Relaxed structures: CrMn2InN

One point defect at a time was put into CrMn2InN: N vacancy; Mn-on-N antisite; Mn-on-Cr antisite. The perfect cell has 30 atoms. Its lattice was held, and the atoms relaxed.

CrMn2InN (Cmmm), spin-polarized, relaxed in PBEsol:
{"group": "Cmmm", "cell": {"a": 5.439, "b": 5.509, "c": 3.874}, "sites": [["Cr", "2a", 0, 0, 0], ["In", "2b", 0, 0.5, 0], ["Mn", "4f", 0.25, 0.25, 0.5], ["N", "2d", 0, 0, 0.5]]}

A neutral Mn-on-N antisite in CrMn2InN (Cmmm), 30-atom cell, spin-polarized, relaxed in PBEsol (doubtful):
30
Lattice="3.8956 3.8956 0 0 0 7.7483 3.8206 -7.7162 -3.8741" pbc="T T T"
Mn 3.803 -5.748 -1.926
Mn 1.921 -3.867 -1.926
N 3.845 -3.825 -1.927
Mn 5.78 -3.753 -1.926
N 7.64 -3.766 -1.926
Mn 3.917 -1.889 -1.926
Cr 3.937 -3.733 -0.119
In 5.729 -5.738 0.03
In 1.931 -1.941 0.03
Cr 0.008 -0.014 0.006
Cr 3.835 0.055 0.017
In 5.867 -1.802 0.114
Mn 3.968 -6.094 1.949
Mn 3.642 -4.026 1.947
Mn 5.886 -3.809 1.949
Mn 3.861 -1.784 1.949
Mn 1.811 0.021 1.949
N 3.632 0.13 1.949
Mn 5.47 0.193 1.949
Mn 3.771 2.019 1.949
In 5.867 -1.803 3.783
In 5.729 -5.738 3.867
In 1.931 -1.941 3.867
Cr 0.008 -0.014 3.891
Cr 3.835 0.055 3.881
Cr 3.937 -3.733 4.013
Mn 1.972 -0.078 5.823
N 3.903 -0.029 5.823
Mn 3.87 1.858 5.823
N 3.979 3.679 5.823

A neutral Mn-on-Cr antisite in CrMn2InN (Cmmm), 30-atom cell, spin-polarized, relaxed in PBEsol (doubtful):
{"group": "C2/m", "cell": {"a": 9.507, "b": 16.316, "c": 5.509, "beta": 125.41}, "sites": [["Cr", "2d", 0, 0.5, 0.5], ["Cr", "4g", 0, 0.3339, 0], ["Cr", "4h", 0, 0.1661, 0.5], ["In", "2b", 0, 0.5, 0], ["In", "2c", 0, 0, 0.5], ["In", "4g", 0, 0.1665, 0], ["In", "4h", 0, 0.3334, 0.5], ["Mn", "2a", 0, 0, 0], ["Mn", "4e", 0.25, 0.25, 0], ["Mn", "4f", 0.25, 0.25, 0.5], ["Mn", "8j", 0.2491, 0.083, 0.0015], ["Mn", "8j", 0.2497, 0.0836, 0.5016], ["N", "4i", 0.2497, 0, 0.2542], ["N", "8j", 0.2498, 0.3334, 0.2494]]}
